Relaxed structures: SrWO4

The amount of Pt in SrWO4 was varied, by putting it in place of one W atom in cells of 60 and 24 atoms. In each cell the atoms and the lattice relaxed.

Pt substituting for W in SrWO4 (I41/a), 25% Pt, spin-polarized, relaxed in HSE06:
24
Lattice="2.7648 -2.4091 -5.8164 2.7648 -2.4091 5.8164 -6.0599 -5.3487 0" pbc="T T T"
W -0.435 -4.998 -5.482
O -1.662 -6.176 -4.832
O 0.897 -3.849 -4.757
Sr -3.162 -5.216 -2.781
Sr 2.632 -4.951 -2.844
O 0.652 -3.599 -2.15
O -1.194 -6.518 -2.042
O 1.6 -6.338 -0.861
O 3.664 -3.564 -0.861
O -4.04 -6.788 -0.751
O -2.285 -3.644 -0.751
Sr -0.331 -5.011 -0.054
Sr 0.066 -0.072 -0.054
W -3.125 -7.844 0.334
O -1.899 -6.665 0.984
O 1.603 -3.643 1.059
O -4.433 -6.297 1.905
O 1.254 -6.235 1.877
O -1.892 -4.135 1.905
O 4.01 -3.667 1.877
Pt 2.632 -4.951 2.357
W -3.162 -5.216 2.663
O 1.847 -3.894 3.667
O -2.367 -6.323 3.775

Pt substituting for W in SrWO4 (I41/a), 25% Pt, spin-polarized, relaxed in PBEsol:
24
Lattice="2.7505 -2.3737 -5.724 2.7505 -2.3737 5.724 -6.072 -5.3197 0" pbc="T T T"
W -0.399 -5.001 -5.388
O -1.664 -6.168 -4.725
O 0.916 -3.81 -4.688
Sr 2.608 -4.89 -2.783
Sr -3.179 -5.177 -2.736
O -1.227 -6.464 -2.003
O 0.657 -3.593 -2.05
O -4.068 -6.667 -0.807
O 1.591 -6.291 -0.846
O -2.29 -3.686 -0.807
O 3.624 -3.49 -0.846
Sr -0.319 -4.96 -0.095
Sr 0.034 -0.073 -0.095
W -3.208 -7.726 0.336
O -1.942 -6.559 0.999
O 1.549 -3.597 1.036
O -4.448 -6.315 1.836
O -1.909 -4.038 1.836
O 1.253 -6.171 1.882
O 3.963 -3.61 1.882
Pt 2.608 -4.89 2.369
W -3.179 -5.177 2.572
O -2.379 -6.263 3.721
O 1.809 -3.815 3.674

Pt substituting for W in SrWO4 (I41/a), 25% Pt, spin-polarized, relaxed in r2SCAN:
24
Lattice="2.762 -2.4343 -5.7909 2.762 -2.4343 5.7909 -6.0089 -5.353 0" pbc="T T T"
W -0.403 -5.036 -5.506
O -1.661 -6.137 -4.793
O 0.919 -3.942 -4.726
Sr -3.126 -5.232 -2.777
Sr 2.641 -4.99 -2.843
O 0.648 -3.657 -2.099
O -1.157 -6.532 -1.992
O 1.629 -6.365 -0.889
O 3.653 -3.614 -0.889
O -3.958 -6.764 -0.794
O -2.293 -3.7 -0.794
Sr -0.296 -5.019 -0.069
Sr 0.054 -0.092 -0.069
W -3.086 -7.862 0.285
O -1.828 -6.761 0.998
O 1.6 -3.603 1.064
O -4.394 -6.263 1.883
O 1.223 -6.174 1.878
O -1.857 -4.2 1.883
O 4.059 -3.805 1.878
Pt 2.641 -4.99 2.393
W -3.126 -5.232 2.699
O 1.872 -3.888 3.691
O -2.332 -6.366 3.799
